Relaxed structures: FeCu2

Shear strain was applied to FeCu2 between [100] and [010]. The strain is the decrease of the right angle between them, in hundredths of a radian. Only the atoms relaxed in the strained cells.

FeCu2 (P21/m), +1.5% shear strain between [100] and [010], spin-polarized, not the ground state, relaxed in PBEsol (VASP):
{"group": "P-1", "cell": {"a": 3.581, "b": 3.623, "c": 5.554, "alpha": 71.02, "beta": 89.72, "gamma": 89.14}, "sites": [["Cu", "2i", 0.25, 0.7522, 0.4996], ["Cu", "2i", 0.2501, 0.4182, 0.1662], ["Fe", "2i", 0.25, 0.0811, 0.8395]]}

FeCu2 (P21/m), +3% shear strain between [100] and [010], spin-polarized, not the ground state, relaxed in PBEsol (VASP):
{"group": "P-1", "cell": {"a": 3.582, "b": 3.623, "c": 5.554, "alpha": 71.02, "beta": 89.44, "gamma": 88.28}, "sites": [["Cu", "2i", 0.25, 0.7522, 0.4996], ["Cu", "2i", 0.2502, 0.4182, 0.1662], ["Fe", "2i", 0.2499, 0.0811, 0.8395]]}

FeCu2 (P21/m), +4.5% shear strain between [100] and [010], spin-polarized, not the ground state, relaxed in PBEsol (VASP):
{"group": "P-1", "cell": {"a": 3.582, "b": 3.623, "c": 5.554, "alpha": 71.02, "beta": 89.16, "gamma": 87.42}, "sites": [["Cu", "2i", 0.2501, 0.7522, 0.4996], ["Cu", "2i", 0.2502, 0.4182, 0.1662], ["Fe", "2i", 0.2499, 0.081, 0.8395]]}
